Relaxed structures: Ba6Pt2Au

Films of Ba6Pt2Au with (10-10) faces were cut to different thicknesses. Each has the bulk's composition, and bare surfaces. Indices refer to the conventional cell of the ordered crystal (P-31m). On the hexagonal axes of the simpler crystal in which Pt and Au aren't told apart, (10-10) is of the type {11-20}. The in-plane lattice was held at the bulk's, and all atoms relaxed.

Ba6Pt2Au (P-31m), relaxed in PBEsol:
{"group": "P-31m", "cell": {"a": 7.891, "c": 7.384}, "sites": [["Au", "1a", 0, 0, 0], ["Ba", "6k", 0, 0.3459, 0.2259], ["Pt", "2c", "1/3", "2/3", 0]]}

The (10-10) surface of Ba6Pt2Au (P-31m), 6.8 Å film, relaxed in r2SCAN:
9
Lattice="8.0261 0 0 0 7.6782 0 0 0 17.7294" pbc="T T F"
Ba 2.394 1.706 6.58
Ba 5.632 5.973 6.58
Pt 0 0 6.744
Au 4.013 0 8.865
Ba 6.687 1.733 8.865
Ba 1.339 5.945 8.865
Pt 0 0 10.985
Ba 2.394 1.706 11.15
Ba 5.632 5.973 11.15

The (10-10) surface of Ba6Pt2Au (P-31m), 6.8 Å film, relaxed in PBEsol:
9
Lattice="7.8912 0 0 0 7.3846 0 0 0 17.7294" pbc="T T F"
Ba 2.379 1.668 6.622
Ba 5.513 5.717 6.622
Pt 0 0 6.76
Au 3.946 0 8.865
Ba 6.602 1.691 8.865
Ba 1.289 5.693 8.865
Pt 0 0 10.969
Ba 2.379 1.668 11.107
Ba 5.513 5.717 11.107

The (10-10) surface of Ba6Pt2Au (P-31m), 13.7 Å film, relaxed in r2SCAN:
18
Lattice="8.0261 0 0 0 7.6782 0 0 0 24.5659" pbc="T T F"
Ba 2.381 1.711 6.459
Ba 5.645 5.967 6.459
Pt 0 0 6.764
Au 4.013 0 8.665
Ba 6.729 1.732 8.857
Ba 1.297 5.946 8.857
Pt 0 0 11.18
Ba 2.627 1.691 11.162
Ba 5.399 5.988 11.162
Pt 4.013 0 13.386
Ba 6.64 1.691 13.404
Ba 1.386 5.988 13.404
Ba 2.716 1.732 15.709
Ba 5.31 5.946 15.709
Au 0 0 15.901
Pt 4.013 0 17.802
Ba 6.394 1.711 18.106
Ba 1.632 5.967 18.106

The (10-10) surface of Ba6Pt2Au (P-31m), 13.7 Å film, relaxed in PBEsol:
18
Lattice="7.8912 0 0 0 7.3846 0 0 0 24.5659" pbc="T T F"
Ba 2.359 1.676 6.566
Ba 5.532 5.709 6.566
Pt 0 0 6.845
Au 3.946 0 8.732
Ba 6.626 1.691 8.925
Ba 1.265 5.693 8.925
Pt 0 0 11.205
Ba 2.586 1.653 11.171
Ba 5.305 5.732 11.171
Pt 3.946 0 13.361
Ba 6.531 1.653 13.395
Ba 1.36 5.732 13.395
Ba 2.681 1.691 15.641
Ba 5.211 5.693 15.641
Au 0 0 15.834
Pt 3.946 0 17.721
Ba 6.305 1.676 18
Ba 1.586 5.709 18

The (10-10) surface of Ba6Pt2Au (P-31m), 20.5 Å film, relaxed in r2SCAN:
27
Lattice="8.0261 0 0 0 7.6782 0 0 0 31.4025" pbc="T T F"
Ba 2.385 1.704 6.4
Ba 5.641 5.974 6.4
Pt 0 0 6.705
Au 4.013 0 8.617
Ba 6.729 1.737 8.793
Ba 1.298 5.941 8.793
Pt 0 0 11.108
Ba 2.624 1.692 11.126
Ba 5.402 5.987 11.126
Ba 6.639 1.712 13.31
Ba 1.387 5.967 13.31
Pt 4.013 0 13.374
Au 0 0 15.701
Ba 2.787 1.705 15.701
Ba 5.239 5.973 15.701
Pt 4.013 0 18.028
Ba 6.639 1.712 18.092
Ba 1.387 5.967 18.092
Pt 0 0 20.295
Ba 2.624 1.692 20.277
Ba 5.402 5.987 20.277
Ba 6.729 1.737 22.61
Ba 1.298 5.941 22.61
Au 4.013 0 22.785
Pt 0 0 24.697
Ba 2.385 1.704 25.002
Ba 5.641 5.974 25.002

The (10-10) surface of Ba6Pt2Au (P-31m), 20.5 Å film, relaxed in PBEsol:
27
Lattice="7.8912 0 0 0 7.3846 0 0 0 31.4025" pbc="T T F"
Ba 2.368 1.668 6.568
Ba 5.523 5.717 6.568
Pt 0 0 6.837
Au 3.946 0 8.747
Ba 6.63 1.694 8.917
Ba 1.261 5.691 8.917
Pt 0 0 11.191
Ba 2.585 1.652 11.194
Ba 5.307 5.733 11.194
Pt 3.946 0 13.412
Ba 6.527 1.673 13.357
Ba 1.364 5.711 13.357
Au 0 0 15.701
Ba 2.733 1.665 15.701
Ba 5.158 5.72 15.701
Pt 3.946 0 17.991
Ba 6.527 1.673 18.045
Ba 1.364 5.711 18.045
Pt 0 0 20.212
Ba 2.585 1.652 20.209
Ba 5.307 5.733 20.209
Ba 6.63 1.694 22.486
Ba 1.261 5.691 22.486
Au 3.946 0 22.655
Pt 0 0 24.565
Ba 2.368 1.668 24.835
Ba 5.523 5.717 24.835
